Trigonal BaLa3Al8 from first principles

This crystal was derived from SrLa3Al8 (P3m1) by replacing Sr by Ba.

We optimised the atoms and lattice with plane-wave r2SCAN in our DFT code, keeping the symmetry. For comparison we relaxed it with PBEsol (our DFT code).

Computing times, on virtual CPUs of a shared AMD EPYC server
Method | k-points | One run
r2SCAN (our DFT code) | 7×7×4 | 96 s on 1 CPU
PBEsol (our DFT code) | 7×7×4 | 41 s on 1 CPU
TM (VASP) | 7×7×4 | not given
r2SCAN+SOC (our DFT code) | 7×7×4 | 80 s on 2 CPUs
HSE06 (our DFT code) | 7×7×4 | 88 s on 6 CPUs
HSEsol (our DFT code) | 7×7×4 | 77 s on 6 CPUs
One run is the wall time to compute the 12-atom cell from scratch, at fixed geometry with those k-points, plus any analysis of its bands, orbitals and charges, which differs between methods.

The resistivity is only the part that phonons cause in a perfect, ordered crystal, by the Boltzmann equation with harmonic phonons and no thermal expansion. In tests, half of 74 compounds measured 1.1 to 2 times r2SCAN's value, or 1.2 to 2.1 times PBEsol's, in part from their defects. A quarter measured more, carbides often several times as much, and a few about a third less than was computed. With a mean free path under about 3 nm a real metal's resistivity begins to saturate. That is left out, and may be why PBEsol puts titanium's and vanadium's about 25% high. Vanadium's is 60% high in r2SCAN, which makes its coupling too strong. The mean over directions is the inverse of the mean conductivity, and is near a polycrystal's value.

Property | r2SCAN | PBEsol
Formation energy (eV/atom) | −0.424 | −0.403
Volume per atom (Å³) | 23.22 | 22.52
Resistivity from phonons at 300 K (mean over directions), in μΩ cm | 75.6 | 73.4
Bulk modulus (GPa) | n/a | 64

It has no band gap in r2SCAN, and the states at the Fermi level are mainly Al p and La d. It has none in HSE06 or HSEsol either.

At 0 K, r2SCAN finds no imaginary vibration in a supercell of 96 atoms.

{"space_group": "P3m1 (No. 156)", "abc_angstrom": [5.828, 5.828, 9.476], "angles": [90, 90, 120], "sites": [["Al", "1c", 0.6667, 0.3333, 0.4332], ["Al", "1c", 0.6667, 0.3333, 0.9328], ["Al", "3d", 0.0103, 0.5051, 0.1911], ["Al", "3d", 0.3269, 0.1634, 0.6759], ["Ba", "1a", 0, 0, 0.0011], ["La", "1a", 0, 0, 0.3594], ["La", "1b", 0.3333, 0.6667, 0.506], ["La", "1b", 0.3333, 0.6667, 0.8662]]}